Relaxed structures: AgCu7

One point defect at a time was put into AgCu7: Cu vacancy (site 1 of 5); Ag vacancy. The perfect cell has 32 atoms. Its lattice was held, and the atoms relaxed.

AgCu7 (P2/m), relaxed in r2SCAN:
{"group": "P2/m", "cell": {"a": 4.472, "b": 2.603, "c": 8.556, "beta": 100.64}, "sites": [["Ag", "1g", 0.5, 0, 0.5], ["Cu", "1a", 0, 0, 0], ["Cu", "1e", 0.5, 0.5, 0], ["Cu", "1f", 0, 0.5, 0.5], ["Cu", "2m", 0.2445, 0, 0.7562], ["Cu", "2n", 0.2436, 0.5, 0.2378]]}

AgCu7 (P2/m), relaxed in r2SCAN+D4:
{"group": "P2/m", "cell": {"a": 4.45, "b": 2.592, "c": 8.516, "beta": 100.66}, "sites": [["Ag", "1g", 0.5, 0, 0.5], ["Cu", "1a", 0, 0, 0], ["Cu", "1e", 0.5, 0.5, 0], ["Cu", "1f", 0, 0.5, 0.5], ["Cu", "2m", 0.2446, 0, 0.7561], ["Cu", "2n", 0.2437, 0.5, 0.2379]]}

A neutral Cu vacancy (site 1 of 5) in AgCu7 (P2/m), 32-atom cell, relaxed in r2SCAN:
{"group": "C2/m", "cell": {"a": 8.944, "b": 10.412, "c": 8.892, "beta": 108.98}, "sites": [["Ag", "2c", 0, 0, 0.5], ["Ag", "2d", 0, 0.5, 0.5], ["Ag", "4h", 0, 0.2494, 0.5], ["Cu", "2b", 0, 0.5, 0], ["Cu", "4g", 0, 0.2491, 0], ["Cu", "4i", 0.243, 0, 0.24], ["Cu", "4i", 0.2456, 0.5, 0.244], ["Cu", "8j", 0.0023, 0.1224, 0.7666], ["Cu", "8j", 0.0028, 0.3744, 0.7622], ["Cu", "8j", 0.2441, 0.2499, 0.2429], ["Cu", "8j", 0.2493, 0.1248, 0.4975], ["Cu", "8j", 0.2499, 0.1248, 0.9999]]}

A neutral Cu vacancy (site 1 of 5) in AgCu7 (P2/m), 32-atom cell, relaxed in PBEsol:
{"group": "C2/m", "cell": {"a": 8.9, "b": 10.364, "c": 8.85, "beta": 109.01}, "sites": [["Ag", "2c", 0, 0, 0.5], ["Ag", "2d", 0, 0.5, 0.5], ["Ag", "4h", 0, 0.2494, 0.5], ["Cu", "2b", 0, 0.5, 0], ["Cu", "4g", 0, 0.2491, 0], ["Cu", "4i", 0.2433, 0, 0.2404], ["Cu", "4i", 0.2459, 0.5, 0.2442], ["Cu", "8j", 0.002, 0.1224, 0.7658], ["Cu", "8j", 0.0026, 0.3744, 0.7615], ["Cu", "8j", 0.2446, 0.25, 0.2432], ["Cu", "8j", 0.2494, 0.1248, 0.4977], ["Cu", "8j", 0.2495, 0.1247, 0.9999]]}

A neutral Cu vacancy (site 1 of 5) in AgCu7 (P2/m), 32-atom cell, relaxed in r2SCAN+D4:
{"group": "C2/m", "cell": {"a": 8.9, "b": 10.369, "c": 8.85, "beta": 108.96}, "sites": [["Ag", "2c", 0, 0, 0.5], ["Ag", "2d", 0, 0.5, 0.5], ["Ag", "4h", 0, 0.2494, 0.5], ["Cu", "2b", 0, 0.5, 0], ["Cu", "4g", 0, 0.249, 0], ["Cu", "4i", 0.2429, 0, 0.2399], ["Cu", "4i", 0.2456, 0.5, 0.2441], ["Cu", "8j", 0.0022, 0.1222, 0.7668], ["Cu", "8j", 0.0028, 0.3743, 0.7621], ["Cu", "8j", 0.2443, 0.25, 0.243], ["Cu", "8j", 0.2493, 0.1248, 0.4974], ["Cu", "8j", 0.2495, 0.1247, 0.9999]]}

A neutral Ag vacancy in AgCu7 (P2/m), 32-atom cell, relaxed in r2SCAN:
{"group": "C2/m", "cell": {"a": 8.944, "b": 10.412, "c": 8.892, "beta": 108.98}, "sites": [["Ag", "2d", 0, 0.5, 0.5], ["Ag", "4h", 0, 0.2351, 0.5], ["Cu", "2a", 0, 0, 0], ["Cu", "2b", 0, 0.5, 0], ["Cu", "4g", 0, 0.2487, 0], ["Cu", "4i", 0.2447, 0, 0.2423], ["Cu", "4i", 0.2492, 0, 0.7475], ["Cu", "8j", 0.0009, 0.3735, 0.7599], ["Cu", "8j", 0.0023, 0.1214, 0.7592], ["Cu", "8j", 0.245, 0.2496, 0.2454], ["Cu", "8j", 0.2485, 0.1218, 0.498], ["Cu", "8j", 0.2494, 0.3753, 0.0023]]}

A neutral Ag vacancy in AgCu7 (P2/m), 32-atom cell, relaxed in PBEsol:
{"group": "C2/m", "cell": {"a": 8.9, "b": 10.364, "c": 8.85, "beta": 109.01}, "sites": [["Ag", "2d", 0, 0.5, 0.5], ["Ag", "4h", 0, 0.2359, 0.5], ["Cu", "2a", 0, 0, 0], ["Cu", "2b", 0, 0.5, 0], ["Cu", "4g", 0, 0.2487, 0], ["Cu", "4i", 0.2453, 0, 0.2426], ["Cu", "4i", 0.2485, 0, 0.7472], ["Cu", "8j", 0.0006, 0.3735, 0.7592], ["Cu", "8j", 0.0019, 0.1214, 0.7583], ["Cu", "8j", 0.2455, 0.2496, 0.2456], ["Cu", "8j", 0.2484, 0.1219, 0.498], ["Cu", "8j", 0.2494, 0.3753, 0.0023]]}

A neutral Ag vacancy in AgCu7 (P2/m), 32-atom cell, relaxed in r2SCAN+D4:
{"group": "C2/m", "cell": {"a": 8.9, "b": 10.369, "c": 8.85, "beta": 108.96}, "sites": [["Ag", "2d", 0, 0.5, 0.5], ["Ag", "4h", 0, 0.2352, 0.5], ["Cu", "2a", 0, 0, 0], ["Cu", "2b", 0, 0.5, 0], ["Cu", "4g", 0, 0.2485, 0], ["Cu", "4i", 0.245, 0, 0.2422], ["Cu", "4i", 0.2486, 0, 0.747], ["Cu", "8j", 0.0007, 0.3735, 0.7598], ["Cu", "8j", 0.0022, 0.1212, 0.7587], ["Cu", "8j", 0.2451, 0.2494, 0.2454], ["Cu", "8j", 0.2482, 0.1216, 0.4979], ["Cu", "8j", 0.2494, 0.3753, 0.0025]]}
